Relaxed structures: Cd3Hg2Zn3S8

In Cd3Hg2Zn3S8, every Cd atom was replaced by Be, Mg or Pb. Each began in the structure of Cd3Hg2Zn3S8, and the atoms and the lattice relaxed within its symmetry.

Cd3Hg2Zn3S8 (P3m1), relaxed in HSE06 (VASP):
{"group": "P3m1", "cell": {"a": 4.039, "c": 26.651}, "sites": [["Cd", "1a", 0, 0, 0.8686], ["Cd", "1b", "1/3", "2/3", 0.2463], ["Cd", "1b", "1/3", "2/3", 0.5097], ["Hg", "1a", 0, 0, 0.3789], ["Hg", "1b", "1/3", "2/3", 0.0016], ["S", "1a", 0, 0, 0.474], ["S", "1a", 0, 0, 0.9639], ["S", "1b", "1/3", "2/3", 0.097], ["S", "1b", "1/3", "2/3", 0.3414], ["S", "1b", "1/3", "2/3", 0.6051], ["S", "1b", "1/3", "2/3", 0.8332], ["S", "1c", "2/3", "1/3", 0.2108], ["S", "1c", "2/3", "1/3", 0.7197], ["Zn", "1b", "1/3", "2/3", 0.7453], ["Zn", "1c", "2/3", "1/3", 0.1228], ["Zn", "1c", "2/3", "1/3", 0.6316]]}

Be3Hg2Zn3S8 (P3m1), relaxed in PBEsol (VASP):
{"group": "P3m1", "cell": {"a": 3.711, "c": 24.973}, "sites": [["Be", "1a", 0, 0, 0.8665], ["Be", "1b", "1/3", "2/3", 0.2501], ["Be", "1b", "1/3", "2/3", 0.5066], ["Hg", "1a", 0, 0, 0.3838], ["Hg", "1b", "1/3", "2/3", 0.0008], ["S", "1a", 0, 0, 0.4825], ["S", "1a", 0, 0, 0.9492], ["S", "1b", "1/3", "2/3", 0.0992], ["S", "1b", "1/3", "2/3", 0.3324], ["S", "1b", "1/3", "2/3", 0.5895], ["S", "1b", "1/3", "2/3", 0.8418], ["S", "1c", "2/3", "1/3", 0.2257], ["S", "1c", "2/3", "1/3", 0.7153], ["Zn", "1b", "1/3", "2/3", 0.7497], ["Zn", "1c", "2/3", "1/3", 0.1333], ["Zn", "1c", "2/3", "1/3", 0.6236]]}

Be3Hg2Zn3S8 (P3m1), relaxed in r2SCAN (VASP):
{"group": "P3m1", "cell": {"a": 3.734, "c": 25.156}, "sites": [["Be", "1a", 0, 0, 0.8666], ["Be", "1b", "1/3", "2/3", 0.2504], ["Be", "1b", "1/3", "2/3", 0.5073], ["Hg", "1a", 0, 0, 0.384], ["Hg", "1b", "1/3", "2/3", 0.0008], ["S", "1a", 0, 0, 0.4826], ["S", "1a", 0, 0, 0.9489], ["S", "1b", "1/3", "2/3", 0.0993], ["S", "1b", "1/3", "2/3", 0.3323], ["S", "1b", "1/3", "2/3", 0.5897], ["S", "1b", "1/3", "2/3", 0.8412], ["S", "1c", "2/3", "1/3", 0.2253], ["S", "1c", "2/3", "1/3", 0.7151], ["Zn", "1b", "1/3", "2/3", 0.7494], ["Zn", "1c", "2/3", "1/3", 0.1334], ["Zn", "1c", "2/3", "1/3", 0.6237]]}

Mg3Hg2Zn3S8 (P3m1), relaxed in PBEsol (VASP):
{"group": "P3m1", "cell": {"a": 3.951, "c": 25.994}, "sites": [["Hg", "1a", 0, 0, 0.3803], ["Hg", "1b", "1/3", "2/3", 0.0017], ["Mg", "1a", 0, 0, 0.8669], ["Mg", "1b", "1/3", "2/3", 0.2459], ["Mg", "1b", "1/3", "2/3", 0.508], ["S", "1a", 0, 0, 0.4769], ["S", "1a", 0, 0, 0.9609], ["S", "1b", "1/3", "2/3", 0.0985], ["S", "1b", "1/3", "2/3", 0.3397], ["S", "1b", "1/3", "2/3", 0.6022], ["S", "1b", "1/3", "2/3", 0.8351], ["S", "1c", "2/3", "1/3", 0.2145], ["S", "1c", "2/3", "1/3", 0.719], ["Zn", "1b", "1/3", "2/3", 0.7458], ["Zn", "1c", "2/3", "1/3", 0.1251], ["Zn", "1c", "2/3", "1/3", 0.6296]]}

Mg3Hg2Zn3S8 (P3m1), relaxed in r2SCAN (VASP):
{"group": "P3m1", "cell": {"a": 3.966, "c": 26.133}, "sites": [["Hg", "1a", 0, 0, 0.3806], ["Hg", "1b", "1/3", "2/3", 0.0018], ["Mg", "1a", 0, 0, 0.8666], ["Mg", "1b", "1/3", "2/3", 0.2458], ["Mg", "1b", "1/3", "2/3", 0.508], ["S", "1a", 0, 0, 0.4774], ["S", "1a", 0, 0, 0.96], ["S", "1b", "1/3", "2/3", 0.0987], ["S", "1b", "1/3", "2/3", 0.3391], ["S", "1b", "1/3", "2/3", 0.6016], ["S", "1b", "1/3", "2/3", 0.8353], ["S", "1c", "2/3", "1/3", 0.215], ["S", "1c", "2/3", "1/3", 0.7188], ["Zn", "1b", "1/3", "2/3", 0.746], ["Zn", "1c", "2/3", "1/3", 0.1257], ["Zn", "1c", "2/3", "1/3", 0.6295]]}

Pb3Hg2Zn3S8 (P3m1), unstable to distortion according to a learned potential, relaxed in PBEsol (VASP):
{"group": "P3m1", "cell": {"a": 3.986, "c": 29.707}, "sites": [["Hg", "1a", 0, 0, 0.3797], ["Hg", "1b", "1/3", "2/3", 0.0066], ["Pb", "1a", 0, 0, 0.87], ["Pb", "1b", "1/3", "2/3", 0.2434], ["Pb", "1b", "1/3", "2/3", 0.5157], ["S", "1a", 0, 0, 0.4665], ["S", "1a", 0, 0, 0.974], ["S", "1b", "1/3", "2/3", 0.0945], ["S", "1b", "1/3", "2/3", 0.347], ["S", "1b", "1/3", "2/3", 0.6207], ["S", "1b", "1/3", "2/3", 0.8208], ["S", "1c", "2/3", "1/3", 0.1941], ["S", "1c", "2/3", "1/3", 0.722], ["Zn", "1b", "1/3", "2/3", 0.74], ["Zn", "1c", "2/3", "1/3", 0.1135], ["Zn", "1c", "2/3", "1/3", 0.6416]]}

Pb3Hg2Zn3S8 (P3m1), unstable to distortion according to a learned potential, relaxed in r2SCAN (VASP):
{"group": "P3m1", "cell": {"a": 4.009, "c": 30.111}, "sites": [["Hg", "1a", 0, 0, 0.3796], ["Hg", "1b", "1/3", "2/3", 0.0067], ["Pb", "1a", 0, 0, 0.8693], ["Pb", "1b", "1/3", "2/3", 0.2425], ["Pb", "1b", "1/3", "2/3", 0.5154], ["S", "1a", 0, 0, 0.4668], ["S", "1a", 0, 0, 0.9744], ["S", "1b", "1/3", "2/3", 0.0948], ["S", "1b", "1/3", "2/3", 0.3474], ["S", "1b", "1/3", "2/3", 0.6215], ["S", "1b", "1/3", "2/3", 0.8206], ["S", "1c", "2/3", "1/3", 0.1939], ["S", "1c", "2/3", "1/3", 0.7221], ["Zn", "1b", "1/3", "2/3", 0.7398], ["Zn", "1c", "2/3", "1/3", 0.1133], ["Zn", "1c", "2/3", "1/3", 0.642]]}

Mg3Hg2Zn3S8 (P3m1), held on the lattice of Cd3Hg2Zn3S8, relaxed in HSE06 (VASP):
{"group": "P3m1", "cell": {"a": 4.039, "c": 26.651}, "sites": [["Hg", "1a", 0, 0, 0.3794], ["Hg", "1b", "1/3", "2/3", 0.001], ["Mg", "1a", 0, 0, 0.8676], ["Mg", "1b", "1/3", "2/3", 0.2462], ["Mg", "1b", "1/3", "2/3", 0.507], ["S", "1a", 0, 0, 0.4762], ["S", "1a", 0, 0, 0.9613], ["S", "1b", "1/3", "2/3", 0.0979], ["S", "1b", "1/3", "2/3", 0.3398], ["S", "1b", "1/3", "2/3", 0.6008], ["S", "1b", "1/3", "2/3", 0.8363], ["S", "1c", "2/3", "1/3", 0.2153], ["S", "1c", "2/3", "1/3", 0.719], ["Zn", "1b", "1/3", "2/3", 0.7468], ["Zn", "1c", "2/3", "1/3", 0.1259], ["Zn", "1c", "2/3", "1/3", 0.6295]]}

Mg3Hg2Zn3S8 (P3m1), held on the lattice of Cd3Hg2Zn3S8, relaxed in PBEsol (VASP):
{"group": "P3m1", "cell": {"a": 3.991, "c": 26.458}, "sites": [["Hg", "1a", 0, 0, 0.3802], ["Hg", "1b", "1/3", "2/3", 0.0016], ["Mg", "1a", 0, 0, 0.8672], ["Mg", "1b", "1/3", "2/3", 0.246], ["Mg", "1b", "1/3", "2/3", 0.508], ["S", "1a", 0, 0, 0.4763], ["S", "1a", 0, 0, 0.9611], ["S", "1b", "1/3", "2/3", 0.0981], ["S", "1b", "1/3", "2/3", 0.3398], ["S", "1b", "1/3", "2/3", 0.6021], ["S", "1b", "1/3", "2/3", 0.835], ["S", "1c", "2/3", "1/3", 0.2141], ["S", "1c", "2/3", "1/3", 0.719], ["Zn", "1b", "1/3", "2/3", 0.7462], ["Zn", "1c", "2/3", "1/3", 0.1253], ["Zn", "1c", "2/3", "1/3", 0.6301]]}

Mg3Hg2Zn3S8 (P3m1), held on the lattice of Cd3Hg2Zn3S8, relaxed in r2SCAN (VASP):
{"group": "P3m1", "cell": {"a": 4.018, "c": 26.691}, "sites": [["Hg", "1a", 0, 0, 0.3804], ["Hg", "1b", "1/3", "2/3", 0.0017], ["Mg", "1a", 0, 0, 0.8668], ["Mg", "1b", "1/3", "2/3", 0.2461], ["Mg", "1b", "1/3", "2/3", 0.5079], ["S", "1a", 0, 0, 0.4769], ["S", "1a", 0, 0, 0.9603], ["S", "1b", "1/3", "2/3", 0.0985], ["S", "1b", "1/3", "2/3", 0.3393], ["S", "1b", "1/3", "2/3", 0.6014], ["S", "1b", "1/3", "2/3", 0.835], ["S", "1c", "2/3", "1/3", 0.2149], ["S", "1c", "2/3", "1/3", 0.7185], ["Zn", "1b", "1/3", "2/3", 0.7462], ["Zn", "1c", "2/3", "1/3", 0.1262], ["Zn", "1c", "2/3", "1/3", 0.6298]]}
